Orthorhombic Ta3Hf2N5 from first principles

Ta3Hf2N5 was built from Ta3Nb2N5 (Amm2; itself made from TaN by substitution) by replacing Nb by Hf.

Structure relaxed by r2SCAN in our DFT code. Relaxed separately: the machine-learned potential MACE-MPA-0 and LDA (our DFT code).

Computing times, on virtual CPUs of a shared Intel Xeon (Granite Rapids) server
Method | k-points | One run
r2SCAN (our DFT code) | 10×10×10 | 2.7 min on 4 CPUs
r2SCAN (VASP) | 10×10×10 | not given
LDA (our DFT code) | 10×10×10 | 4.1 min on 1 CPU
MACE-MPA-0 | n/a | under 1 s on 1 CPU
One run is the wall time to compute the 10-atom cell from scratch, at fixed geometry with those k-points, plus any analysis of its bands, orbitals and charges, which differs between methods.

The density of states is a broadened average over interpolated bands, and can be 20% or more from the value at the Fermi level itself.

Orthorhombic, Amm2 (No. 38), with a = 2.888 Å, b = 2.988 Å, c = 25.951 Å
N 2a (0, 0, 0.4666), 2a (0, 0, 0.8692), 2a (0, 0, 0.2655), 2a (0, 0, 0.6675), 2a (0, 0, 0.0639)
Hf 2b (1/2, 0, 0.8000), 2b (1/2, 0, 0.5987)
Ta 2b (1/2, 0, 0.9992), 2b (1/2, 0, 0.4019), 2b (1/2, 0, 0.2008)

At 0 K, MACE-MPA-0 finds no imaginary vibration in a supercell of 40 atoms.

Formation energy (eV/atom): r2SCAN gives −1.362, MACE-MPA-0 gives −1.203, LDA gives −1.588
Volume per atom (Å³): r2SCAN gives 11.20, MACE-MPA-0 gives 11.21, LDA gives 10.80
Bulk modulus (GPa): MACE-MPA-0 gives 340
Density of states at E_F (states/eV per atom): r2SCAN gives 0.46, LDA gives 0.44

It has no band gap in r2SCAN, and the states at the Fermi level are mainly Ta d and Hf d.